Relaxed structures: Pd2TeS3

Films of Pd2TeS3 with (001) faces were cut to different thicknesses. Each has the bulk's composition, and bare surfaces. Indices refer to the conventional cell of the ordered crystal (P21). The in-plane lattice was held at the bulk's, and all atoms relaxed.

The (001) surface of Pd2TeS3 (P21), 6.2 Å film, relaxed in PBE (doubtful: the cells may differ in a second way, such as a distortion that only some of them made, so their differences needn't come from the stated change):
12
Lattice="6.0403 0 0 0 6.1209 0 0 0 17.8835" pbc="T T F"
Te 5.333 4.827 6.322
S 2.31 3.176 6.652
Pd 0.03 2.415 7.106
Pd 2.96 5.557 7.129
S 3.733 1.766 7.506
S 0.735 0.169 7.664
S 3.756 4.884 10.22
S 0.713 3.287 10.377
Pd 3.05 2.638 10.777
Pd 5.98 5.617 10.755
S 5.33 1.877 11.231
Te 2.313 0.226 11.561

The (001) surface of Pd2TeS3 (P21), 12.4 Å film, relaxed in PBE (doubtful: the cells may differ in a second way, such as a distortion that only some of them made, so their differences needn't come from the stated change):
24
Lattice="6.0403 0 0 0 6.1209 0 0 0 24.0676" pbc="T T F"
Te 5.299 4.448 6.142
S 2.278 2.773 6.462
Pd 6.031 2.043 6.984
Pd 2.922 5.14 7.017
S 3.671 1.409 7.37
S 0.669 5.873 7.554
S 3.755 4.52 9.657
S 0.727 2.829 9.788
Pd 3.1 2.253 10.27
Pd 6.024 5.218 10.273
S 5.418 1.566 10.771
Te 2.389 5.956 11.077
Te 5.409 4.506 12.99
S 2.397 2.776 13.296
Pd 0.08 2.088 13.798
Pd 3.004 5.244 13.794
S 3.748 1.513 14.279
S 0.735 5.942 14.411
S 3.689 4.589 16.514
S 0.65 2.932 16.698
Pd 3.01 2.298 17.084
Pd 5.943 5.322 17.051
S 5.298 1.569 17.605
Te 2.279 6.014 17.925

The (001) surface of Pd2TeS3 (P21), 18.6 Å film, relaxed in PBE (doubtful: the cells may differ in a second way, such as a distortion that only some of them made, so their differences needn't come from the stated change):
36
Lattice="6.0403 0 0 0 6.1209 0 0 0 30.2516" pbc="T T F"
Te 5.29 4.086 5.957
S 2.268 2.413 6.281
Pd 6.021 1.682 6.804
Pd 2.913 4.776 6.836
S 3.663 1.047 7.18
S 0.657 5.51 7.371
S 3.753 4.162 9.459
S 0.728 2.467 9.593
Pd 3.105 1.898 10.088
Pd 6.026 4.863 10.071
S 5.422 1.212 10.588
Te 2.389 5.598 10.881
Te 5.378 4.128 12.73
S 2.377 2.379 13.019
Pd 0.052 1.728 13.598
Pd 2.976 4.851 13.568
S 3.68 1.167 14.087
S 0.684 5.541 14.2
S 3.704 4.209 16.051
S 0.66 2.463 16.164
Pd 3.072 1.901 16.653
Pd 5.996 4.9 16.683
S 5.397 1.251 17.232
Te 2.358 5.622 17.522
Te 5.41 4.152 19.371
S 2.402 2.418 19.664
Pd 0.085 1.732 20.164
Pd 3.006 4.888 20.18
S 3.748 1.163 20.659
S 0.733 5.589 20.793
S 3.678 4.241 22.88
S 0.643 2.582 23.072
Pd 3.001 1.947 23.447
Pd 5.933 4.975 23.415
S 5.288 1.217 23.971
Te 2.27 5.664 24.295
